Computed properties of WReTe4 (P-1)

The starting structure is a calculated one from the Open Quantum Materials Database.

VASP relaxed the cell in r2SCAN+D3(BJ), with PBE PAW potentials (Te, W_sv, Re), a 450 eV cutoff, Gaussian smearing of 0.1 eV. That geometry also served for the hybrid HSE06+D3(BJ) (VASP). A copy was also relaxed with rev-vdW-DF2 (VASP).

Computing times, on virtual CPUs of a shared Intel Xeon server
Method | k-points | One run
r2SCAN+D3(BJ) (VASP) | 5×5×4 | 3 min on 16 CPUs
rev-vdW-DF2 (VASP) | 5×5×4 | 3.5 min on 8 CPUs
OFR2 (VASP) | 5×5×4 | 4.5 min on 4 CPUs
HSE06+D3(BJ) (VASP) | 6×6×4 | 85 min on 16 CPUs
One run is the wall time to compute the 12-atom cell from scratch, at fixed geometry with those k-points, plus any analysis of its bands, orbitals and charges, which differs between methods. HSE06+D3(BJ) (VASP) takes its exact exchange from every second k-point along each axis.

HSE06+D3(BJ) tends to make a metal's bands too wide and its moments too large, so a GGA is often nearer to measurement. The density of states is a broadened average over interpolated bands, and can be 20% or more from the value at the Fermi level itself.

data_WReTe4
_symmetry_space_group_name_H-M 'P-1'
_symmetry_Int_Tables_number 2
_cell_length_a 7.054
_cell_length_b 7.125
_cell_length_c 7.45
_cell_angle_alpha 94.04
_cell_angle_beta 103.65
_cell_angle_gamma 118.81
loop_
_atom_site_label
_atom_site_fract_x
_atom_site_fract_y
_atom_site_fract_z
Te1 0.0317 0.149 0.7996
Te2 0.5156 0.3641 0.3033
Te3 0.0021 0.3804 0.2888
Te4 0.5252 0.1598 0.77
W1 0.2019 0.1872 0.5092
Re1 0.7479 0.1813 0.5141

Method | Formation energy (eV/atom) | Volume per atom (Å³) | Density of states within 0.4 eV of E_F (states/eV per atom)
r2SCAN+D3(BJ) | −0.091 | 25.94 | 0.31
HSE06+D3(BJ) | n/a | n/a | 0.22
rev-vdW-DF2 | −0.044 | 25.96 | 0.36

It has no band gap in r2SCAN+D3(BJ), and the states at the Fermi level are mainly Re d, Te p and W d. It has none in HSE06+D3(BJ) either.